Relaxed structures: FeCo4Pt6Cu

In FeCo4Pt6Cu, a fraction x of the Pt atoms was replaced by Pd. Every composition used one cell of 12 atoms with 6 of these sites, and the atoms and the lattice relaxed.

FeCo4Pt6Cu (Pmm2), spin-polarized, relaxed in r2SCAN (doubtful: the k-mesh, or the interpolation on it, may be too coarse):
{"group": "Pmm2", "cell": {"a": 2.709, "b": 5.428, "c": 11.023}, "sites": [["Co", "1a", 0, 0, 0.0016], ["Co", "1a", 0, 0, 0.3346], ["Co", "1a", 0, 0, 0.6636], ["Co", "1b", 0, 0.5, 0.6662], ["Cu", "1b", 0, 0.5, 0.3334], ["Fe", "1b", 0, 0.5, 0.0005], ["Pt", "2h", 0.5, 0.2481, 0.1657], ["Pt", "2h", 0.5, 0.2489, 0.8331], ["Pt", "2h", 0.5, 0.2493, 0.5012]]}

FeCo4PdPt5Cu (Pm), spin-polarized, relaxed in PBEsol:
{"group": "Pm", "cell": {"a": 5.358, "b": 2.671, "c": 10.949, "beta": 90.03}, "sites": [["Co", "1a", 0.0053, 0, 0.6643], ["Co", "1a", 0.4945, 0, 0.6659], ["Co", "1a", 0.9954, 0, 0.0008], ["Co", "1a", 0.9957, 0, 0.3347], ["Cu", "1a", 0.5016, 0, 0.333], ["Fe", "1a", 0.5036, 0, 0.0008], ["Pd", "1b", 0.2492, 0.5, 0.1662], ["Pt", "1b", 0.248, 0.5, 0.4994], ["Pt", "1b", 0.249, 0.5, 0.8349], ["Pt", "1b", 0.7512, 0.5, 0.5033], ["Pt", "1b", 0.7515, 0.5, 0.8309], ["Pt", "1b", 0.755, 0.5, 0.1659]]}

FeCo4Pd3Pt3Cu (Pm), spin-polarized, relaxed in PBEsol:
{"group": "Pm", "cell": {"a": 5.347, "b": 2.662, "c": 10.941, "beta": 90.04}, "sites": [["Co", "1a", 0.0018, 0, 0.9992], ["Co", "1a", 0.0066, 0, 0.3356], ["Co", "1a", 0.4935, 0, 0.3344], ["Co", "1a", 0.9898, 0, 0.6652], ["Cu", "1a", 0.5044, 0, 0.6663], ["Fe", "1a", 0.4983, 0, 0.9996], ["Pd", "1b", 0.2486, 0.5, 0.8311], ["Pd", "1b", 0.2495, 0.5, 0.502], ["Pd", "1b", 0.7513, 0.5, 0.1687], ["Pt", "1b", 0.2487, 0.5, 0.1667], ["Pt", "1b", 0.7531, 0.5, 0.4948], ["Pt", "1b", 0.7542, 0.5, 0.8364]]}

FeCo4Pd5PtCu (Pm), spin-polarized, relaxed in PBEsol:
{"group": "Pm", "cell": {"a": 5.327, "b": 2.651, "c": 10.958, "beta": 90.02}, "sites": [["Co", "1a", 0.0022, 0, 0.3347], ["Co", "1a", 0.5051, 0, 0.6655], ["Co", "1a", 0.9951, 0, 0.6642], ["Co", "1a", 0.998, 0, 0.001], ["Cu", "1a", 0.4976, 0, 0.3337], ["Fe", "1a", 0.5008, 0, 0.0009], ["Pd", "1b", 0.2473, 0.5, 0.1659], ["Pd", "1b", 0.2485, 0.5, 0.5026], ["Pd", "1b", 0.2492, 0.5, 0.8314], ["Pd", "1b", 0.7519, 0.5, 0.4993], ["Pd", "1b", 0.7528, 0.5, 0.1678], ["Pt", "1b", 0.7516, 0.5, 0.8329]]}

FeCo4Pd6Cu (Pmm2), spin-polarized, relaxed in PBEsol:
{"group": "Pmm2", "cell": {"a": 2.646, "b": 5.315, "c": 10.974}, "sites": [["Co", "1a", 0, 0, 0.0008], ["Co", "1a", 0, 0, 0.3346], ["Co", "1a", 0, 0, 0.6644], ["Co", "1b", 0, 0.5, 0.6657], ["Cu", "1b", 0, 0.5, 0.3337], ["Fe", "1b", 0, 0.5, 0.0005], ["Pd", "2h", 0.5, 0.2473, 0.1664], ["Pd", "2h", 0.5, 0.2483, 0.5014], ["Pd", "2h", 0.5, 0.2487, 0.8323]]}
